Relaxed structures: Ga3NAs2

One point defect at a time was put into Ga3NAs2: N vacancy; As-on-Ga antisite (site 1 of 4); As vacancy (site 1 of 3). The perfect cell has 24 atoms. Its lattice was held, and the atoms relaxed.

Ga3NAs2 (Pmm2), relaxed in MS-B86bl (VASP):
{"group": "Pmm2", "cell": {"a": 3.764, "b": 11.385, "c": 5.259}, "sites": [["As", "1b", 0, 0.5, 0.2482], ["As", "1c", 0.5, 0, 0.7426], ["As", "2g", 0, 0.1837, 0.249], ["Ga", "1a", 0, 0, 0.0315], ["Ga", "1d", 0.5, 0.5, 0.5368], ["Ga", "2g", 0, 0.3425, 0.9421], ["Ga", "2h", 0.5, 0.2048, 0.5338], ["N", "2h", 0.5, 0.3496, 0.7456]]}

A neutral N vacancy in Ga3NAs2 (Pmm2), 24-atom cell, spin-polarized, relaxed in r2SCAN (VASP):
23
Lattice="-3.7429 0 -5.2134 3.7429 0 -5.2134 0 -11.3226 0" pbc="T T T"
Ga 0.067 -0.001 -10.206
As -0.049 -5.766 -9.252
As 0.021 -2.111 -9.126
As 0.216 -9.275 -8.986
Ga -1.871 -9.096 -7.817
Ga -1.871 -2.316 -7.666
Ga -1.871 -5.709 -7.63
Ga 1.871 -2.114 -7.59
Ga 1.871 -8.736 -7.076
N -1.871 -7.461 -6.634
N -1.871 -3.991 -6.573
N 1.871 -3.844 -6.563
As -1.871 -0.039 -6.586
As 1.871 -11.229 -6.394
Ga -0.179 -7.678 -5.603
Ga -0.015 -3.885 -5.563
Ga -0.067 -0.001 -4.993
As 0.049 -5.766 -4.038
As -0.021 -2.111 -3.912
As -0.216 -9.275 -3.773
Ga -1.871 -5.215 -2.727
Ga 0.179 -7.678 -0.39
Ga 0.015 -3.885 -0.35

A neutral N vacancy in Ga3NAs2 (Pmm2), 24-atom cell, spin-polarized, relaxed in PBEsol (VASP):
23
Lattice="-3.7311 0 -5.2032 3.7311 0 -5.2032 0 -11.3132 0" pbc="T T T"
Ga 0.075 -11.309 -10.19
As -0.044 -5.771 -9.232
As 0.027 -2.112 -9.115
As 0.252 -9.26 -8.964
Ga -1.866 -2.333 -7.658
Ga -1.866 -5.703 -7.621
Ga 1.866 -2.13 -7.56
Ga 1.866 -8.658 -7
N -1.866 -7.447 -6.637
N -1.866 -3.997 -6.564
As -1.866 -0.037 -6.606
N 1.866 -3.853 -6.54
As 1.866 -11.195 -6.392
Ga -0.188 -7.667 -5.603
Ga -0.024 -3.89 -5.558
Ga -0.075 -11.309 -4.987
As 0.044 -5.771 -4.029
As -0.027 -2.112 -3.912
As -0.252 -9.26 -3.76
Ga -1.866 -5.264 -2.674
Ga 1.866 -9.074 -2.616
Ga 0.188 -7.667 -0.4
Ga 0.024 -3.89 -0.354

A neutral As-on-Ga antisite (site 1 of 4) in Ga3NAs2 (Pmm2), 24-atom cell, relaxed in r2SCAN (VASP) (doubtful: the result may have an error that comes from the set-up or the analysis):
24
Lattice="-3.7429 0 -5.2134 3.7429 0 -5.2134 0 -11.3226 0" pbc="T T T"
Ga 0 -0.006 -10.395
As 0 -9.245 -9.203
As 0 -5.627 -9.238
As 0 -2.081 -9.187
Ga -1.821 -9.018 -7.649
Ga 1.821 -9.018 -7.649
Ga -1.808 -5.636 -7.582
Ga 1.808 -5.636 -7.582
Ga -1.801 -2.326 -7.623
Ga 1.801 -2.326 -7.623
As -1.791 -0.006 -6.551
As 1.791 -0.006 -6.551
N -1.799 -7.366 -6.537
N 1.799 -7.366 -6.537
N -1.595 -3.955 -6.546
N 1.595 -3.955 -6.546
Ga 0 -7.45 -5.468
Ga 0 -3.876 -5.45
Ga 0 -0.024 -4.952
As 0 -9.243 -3.846
As 0 -5.662 -3.81
As 0 -2.112 -3.801
As 0 -3.841 -0.48
Ga 0 -7.445 -0.385

A neutral As-on-Ga antisite (site 1 of 4) in Ga3NAs2 (Pmm2), 24-atom cell, relaxed in PBEsol (VASP) (doubtful: the result may have an error that comes from the set-up or the analysis):
24
Lattice="-3.7311 0 -5.2032 3.7311 0 -5.2032 0 -11.3132 0" pbc="T T T"
Ga 0 -0.011 -10.393
As 0 -9.24 -9.206
As 0 -5.619 -9.228
As 0 -2.092 -9.201
Ga -1.803 -8.993 -7.625
Ga 1.803 -8.993 -7.625
Ga -1.79 -5.629 -7.56
Ga 1.79 -5.629 -7.56
Ga -1.778 -2.336 -7.6
Ga 1.778 -2.336 -7.6
As -1.767 -0.003 -6.555
As 1.767 -0.003 -6.555
N -1.782 -7.35 -6.519
N 1.782 -7.35 -6.519
N -1.593 -3.956 -6.518
N 1.593 -3.956 -6.518
Ga 0 -7.439 -5.453
Ga 0 -3.877 -5.427
Ga 0 -0.025 -4.915
As 0 -9.23 -3.826
As 0 -5.66 -3.783
As 0 -2.116 -3.775
As 0 -3.852 -0.531
Ga 0 -7.434 -0.401

A neutral As vacancy (site 1 of 3) in Ga3NAs2 (Pmm2), 24-atom cell, spin-polarized, relaxed in r2SCAN (VASP):
23
Lattice="-3.7429 0 -5.2134 3.7429 0 -5.2134 0 -11.3226 0" pbc="T T T"
Ga 0 -10.608 -10.245
As 0 -5.816 -9.221
As 0 -1.852 -9.219
Ga -1.824 -2.326 -7.691
Ga 1.824 -2.326 -7.691
Ga -1.823 -9.092 -7.603
Ga 1.823 -9.092 -7.603
Ga -1.839 -5.7 -7.613
Ga 1.839 -5.7 -7.613
N -1.735 -7.433 -6.575
N 1.735 -7.433 -6.575
N -1.828 -3.961 -6.551
N 1.828 -3.961 -6.551
As -1.882 -11.305 -6.49
As 1.882 -11.305 -6.49
Ga 0 -7.458 -5.542
Ga 0 -3.883 -5.518
Ga 0 0.001 -5.022
As 0 -9.232 -3.894
As 0 -5.681 -3.89
As 0 -2.094 -3.89
Ga 0 -7.832 -0.269
Ga 0 -3.861 -0.303

A neutral As vacancy (site 1 of 3) in Ga3NAs2 (Pmm2), 24-atom cell, spin-polarized, relaxed in PBEsol (VASP):
23
Lattice="-3.7311 0 -5.2032 3.7311 0 -5.2032 0 -11.3132 0" pbc="T T T"
Ga 0 -10.496 -10.34
As 0 -1.787 -9.254
As 0 -5.832 -9.2
Ga -1.789 -2.34 -7.652
Ga 1.789 -2.34 -7.652
Ga -1.632 -9.075 -7.646
Ga 1.632 -9.075 -7.646
Ga -1.825 -5.708 -7.573
Ga 1.825 -5.708 -7.573
N -1.748 -7.437 -6.537
N 1.748 -7.437 -6.537
N -1.807 -3.97 -6.525
N 1.807 -3.97 -6.525
As -1.845 -0.009 -6.503
As 1.845 -0.009 -6.503
Ga 0 -7.479 -5.488
Ga 0 -3.894 -5.494
Ga 0 -11.298 -4.959
As 0 -5.681 -3.851
As 0 -2.099 -3.867
As 0 -9.224 -3.798
Ga 0 -7.801 -0.359
Ga 0 -3.853 -0.298
